Trigonal Mo2CdC from first principles

Mo2CdC was built from Mo2GaC (R3m) by replacing Ga by Cd.

Method
We optimised the atoms and lattice with plane-wave r2SCAN in VASP, keeping the symmetry. For comparison we relaxed it with PBEsol (VASP), the machine-learned potential PET-OMAD-S and GAM (VASP).

Computing times, on virtual CPUs of a shared Intel Xeon server
Method | k-points | One run
r2SCAN (VASP) | 15×15×15 | 4 min on 6 CPUs
PBEsol (VASP) | 15×15×15 | 3.1 min on 1 CPU
GAM (VASP) | 15×15×15 | 3.5 min on 1 CPU
PET-OMAD-S | n/a | under 1 s on 1 CPU
One run is the wall time to compute the 4-atom cell from scratch, at fixed geometry with those k-points, plus any analysis of its bands, orbitals and charges, which differs between methods.

The formation energy's elemental references include diamond-cubic C. The Fermi velocity is from interpolated bands, which at times puts it 10 to 20% too low. GAM is a nonseparable gradient functional of the Minnesota family, made for molecules, including those with transition metals. The density of states is a broadened average over interpolated bands, and can be 20% or more from the value at the Fermi level itself.

Structure
data_Mo2CdC
_symmetry_space_group_name_H-M 'R3m'
_symmetry_Int_Tables_number 160
_cell_length_a 3.047
_cell_length_b 3.047
_cell_length_c 21.578
_cell_angle_alpha 90
_cell_angle_beta 90
_cell_angle_gamma 120
loop_
_atom_site_label
_atom_site_fract_x
_atom_site_fract_y
_atom_site_fract_z
C1 0 0 0.6066
Cd1 0 0 0.4402
Mo1 0 0 0.9937
Mo2 0 0 0.2197

Properties
Property | r2SCAN | PBEsol | PET-OMAD-S | GAM
Formation energy (eV/atom) | 0.019 | −0.018 | 0.002 | 0.261
Volume per atom (Å³) | 14.46 | 14.12 | 14.20 | 14.47
Bulk modulus (GPa) | n/a | n/a | 154 | n/a
Density of states at E_F (states/eV per atom) | 0.72 | 0.73 | n/a | 0.77
Mean Fermi velocity (10⁵ m/s) | 3.5 | 3.4 | n/a | 3.3

It has no band gap in r2SCAN, and the states at the Fermi level are mainly Mo d.

Stability
At 0 K, PET-OMAD-S finds no imaginary vibration in a supercell of 64 atoms.